Relaxed structures: BaCdPF

One point defect at a time was put into BaCdPF: F vacancy; P vacancy; Ba vacancy. The perfect cell has 32 atoms. Its lattice was held, and the atoms relaxed.

BaCdPF (P4/nmm), relaxed in PBE:
{"group": "P4/nmm", "origin": 2, "cell": {"a": 4.37, "c": 9.589}, "sites": [["Ba", "2c", 0.25, 0.25, 0.1588], ["Cd", "2b", 0.25, 0.75, 0.5], ["F", "2a", 0.25, 0.75, 0], ["P", "2c", 0.25, 0.25, 0.6698]]}

BaCdPF (P4/nmm), relaxed in r2SCAN+D3(BJ)-ATM:
{"group": "P4/nmm", "origin": 2, "cell": {"a": 4.329, "c": 9.469}, "sites": [["Ba", "2c", 0.25, 0.25, 0.1586], ["Cd", "2b", 0.25, 0.75, 0.5], ["F", "2a", 0.25, 0.75, 0], ["P", "2c", 0.25, 0.25, 0.6699]]}

A neutral F vacancy in BaCdPF (P4/nmm), 32-atom cell, relaxed in r2SCAN:
{"group": "I-4m2", "cell": {"a": 8.694, "c": 19.054}, "sites": [["Ba", "8i", 0, 0.2504, 0.5794], ["Ba", "8i", 0, 0.2596, 0.0828], ["Cd", "2c", 0, 0.5, 0.25], ["Cd", "2d", 0, 0.5, 0.75], ["Cd", "4e", 0, 0, 0.2497], ["Cd", "8h", 0.2484, 0.2516, 0.75], ["F", "2b", 0, 0, 0.5], ["F", "4f", 0, 0.5, 0.5003], ["F", "8g", 0.2461, 0.2461, 0], ["P", "8i", 0, 0.2478, 0.8358], ["P", "8i", 0, 0.25, 0.334]]}

A neutral F vacancy in BaCdPF (P4/nmm), 32-atom cell, relaxed in PBE:
{"group": "I-4m2", "cell": {"a": 8.74, "c": 19.177}, "sites": [["Ba", "8i", 0, 0.2511, 0.5796], ["Ba", "8i", 0, 0.2603, 0.0841], ["Cd", "2c", 0, 0.5, 0.25], ["Cd", "2d", 0, 0.5, 0.75], ["Cd", "4e", 0, 0, 0.2498], ["Cd", "8h", 0.2482, 0.2518, 0.75], ["F", "2b", 0, 0, 0.5], ["F", "4f", 0, 0.5, 0], ["F", "8g", 0.2444, 0.2444, 0], ["P", "8i", 0, 0.2473, 0.8364], ["P", "8i", 0, 0.2502, 0.3344]]}

A neutral F vacancy in BaCdPF (P4/nmm), 32-atom cell, relaxed in r2SCAN+D3(BJ)-ATM:
{"group": "I-4m2", "cell": {"a": 8.658, "c": 18.937}, "sites": [["Ba", "8i", 0, 0.2503, 0.5797], ["Ba", "8i", 0, 0.2591, 0.0829], ["Cd", "2c", 0, 0.5, 0.25], ["Cd", "2d", 0, 0.5, 0.75], ["Cd", "4e", 0, 0, 0.2497], ["Cd", "8h", 0.2485, 0.2515, 0.75], ["F", "2b", 0, 0, 0.5], ["F", "4f", 0, 0.5, 0.5005], ["F", "8g", 0.2462, 0.2462, 0], ["P", "8i", 0, 0.2478, 0.8363], ["P", "8i", 0, 0.25, 0.3344]]}
